Orthorhombic CaLaCu2Si2Ge2 from first principles

This crystal was derived from CaLaNi2Si4 (Amm2) by replacing Ni by Cu, then making a 1 + 1 superlattice of Si and Ge (100) planes (on the ordered crystal's own axes).

Method
We optimised the atoms and lattice with plane-wave r2SCAN in our DFT code, keeping the symmetry. For comparison we relaxed it with the hybrid HSE06 (our DFT code), PBEsol (our DFT code) and the machine-learned potential PET-OMat-S.

Computing times, on virtual CPUs of a shared AMD EPYC server
Method | k-points | One run
r2SCAN (our DFT code) | 9×8×8 | 2.3 min on 1 CPU
r2SCAN (VASP) | 9×8×8 | not given
PBEsol (our DFT code) | 9×8×8 | 1.7 min on 1 CPU
r2SCAN+D3(BJ) (VASP) | 9×8×8 | not given
HSE06 (our DFT code) | 9×8×8 | 2.4 min on 12 CPUs
HISS (our DFT code) | 9×8×8 | 2.4 min on 12 CPUs
PET-OMat-S | n/a | under 1 s on 1 CPU
One run is the wall time to compute the 8-atom cell from scratch, at fixed geometry with those k-points, plus any analysis of its bands, orbitals and charges, which differs between methods.

HSE06 tends to make a metal's bands too wide and its moments too large, so a GGA is often nearer to measurement. The density of states is a broadened average over interpolated bands, and can be 20% or more from the value at the Fermi level itself. The k-mesh alone can make changes of about 3% in the density of states, so its trend here is hardly resolved.

Structure
The crystal is orthorhombic (Amm2). Its primitive cell in fractional coordinates:
a, b, c = 4.089, 4.26, 8.93 Å; α, β, γ = 76.2°, 90°, 90°
Ge 0 0.3571 0.2858
Ge 0 0.6435 0.713
Si 0.5 0.5663 0.8673
Si 0.5 0.8586 0.2829
Ca 0 0.0012 0.9976
Cu 0 0.7836 0.4329
Cu 0.5 0.433 0.1339
La 0.5 0.2107 0.5785

Properties
Method | Formation energy (eV/atom) | Volume per atom (Å³) | Bulk modulus (GPa) | Density of states within 0.4 eV of E_F (states/eV per atom)
r2SCAN | −0.532 | 18.88 | n/a | 0.30
HSE06 | −0.510 | 18.99 | n/a | 0.24
PBEsol | −0.550 | 18.39 | n/a | 0.32
PET-OMat-S | −0.496 | 19.18 | 76 | n/a

It has no band gap in r2SCAN. It has none in HSE06 or HISS either.

Stability
At 0 K, PET-OMat-S finds no imaginary vibration in a supercell of 32 atoms.